SnZnTe2 (P4mm)

SnZnTe2 was derived from SnZnS2 (P4mm; itself made from SnO by substitution) by replacing S by Te.

Method
Structure relaxed by rev-vdW-DF2 in the program VASP.

Computing times, on virtual CPUs of a shared server
Method | k-points | One run
rev-vdW-DF2 (VASP) | 8×8×10 | not given
MS2 (GPAW) | 8×8×10 | 3.2 min on 4 CPUs
One run is the wall time to compute the 4-atom cell from scratch, at fixed geometry with those k-points, plus any analysis of its bands, orbitals and charges, which differs between methods.

A machine-learned potential finds that this structure, once disturbed, distorts and gains at least 161 meV per atom. The density of states is a broadened average over interpolated bands, and can be 20% or more from the value at the Fermi level itself. The Fermi velocity is from interpolated bands, which at times puts it 10 to 20% too low.

Properties
Formation energy (eV/atom): rev-vdW-DF2 gives −0.037
Volume per atom (Å³): rev-vdW-DF2 gives 30.73
Density of states at E_F (states/eV per atom): rev-vdW-DF2 gives 0.41
Highest phonon at Γ (cm⁻¹): rev-vdW-DF2 gives 162
Mean Fermi velocity (10⁵ m/s): rev-vdW-DF2 gives 5.9

It has no band gap in rev-vdW-DF2, and the states at the Fermi level are mainly Te p.

Stability
At 0 K, rev-vdW-DF2 finds it unstable against strain.

Structure
The crystal is tetragonal (P4mm). Its primitive cell in fractional coordinates:
a, b, c = 5.456, 5.456, 4.129 Å; α, β, γ = 90°, 90°, 90°
Te 0.5 0 0.0902
Te 0 0.5 0.0902
Zn 0 0 0.1175
Sn 0.5 0.5 0.7022